Relaxed structures: Fe

Films of Fe with (001) faces were cut to different thicknesses. Each has the bulk's composition, and bare surfaces. The in-plane lattice was held at the bulk's, and all atoms relaxed.

The (001) surface of Fe (Im-3m), 4.2 Å film, spin-polarized, relaxed in PBEsol (VASP):
3
Lattice="2.7877 0 0 0 2.7877 0 0 0 15.7996" pbc="T T F"
Fe 1.394 1.394 6.517
Fe 0 0 7.9
Fe 1.394 1.394 9.283

The (001) surface of Fe (Im-3m), 7.0 Å film, spin-polarized, relaxed in PBEsol (VASP):
5
Lattice="2.7877 0 0 0 2.7877 0 0 0 18.5992" pbc="T T F"
Fe 1.394 1.394 6.519
Fe 0 0 7.883
Fe 1.394 1.394 9.3
Fe 0 0 10.716
Fe 1.394 1.394 12.08

The (001) surface of Fe (Im-3m), 9.8 Å film, spin-polarized, relaxed in PBEsol (VASP):
7
Lattice="2.7877 0 0 0 2.7877 0 0 0 21.3988" pbc="T T F"
Fe 1.394 1.394 6.526
Fe 0 0 7.891
Fe 1.394 1.394 9.317
Fe 0 0 10.699
Fe 1.394 1.394 12.082
Fe 0 0 13.508
Fe 1.394 1.394 14.873

The (001) surface of Fe (Im-3m), 12.6 Å film, spin-polarized, relaxed in PBEsol (VASP):
9
Lattice="2.7877 0 0 0 2.7877 0 0 0 24.1984" pbc="T T F"
Fe 1.394 1.394 6.537
Fe 0 0 7.902
Fe 1.394 1.394 9.327
Fe 0 0 10.709
Fe 1.394 1.394 12.099
Fe 0 0 13.489
Fe 1.394 1.394 14.872
Fe 0 0 16.296
Fe 1.394 1.394 17.662
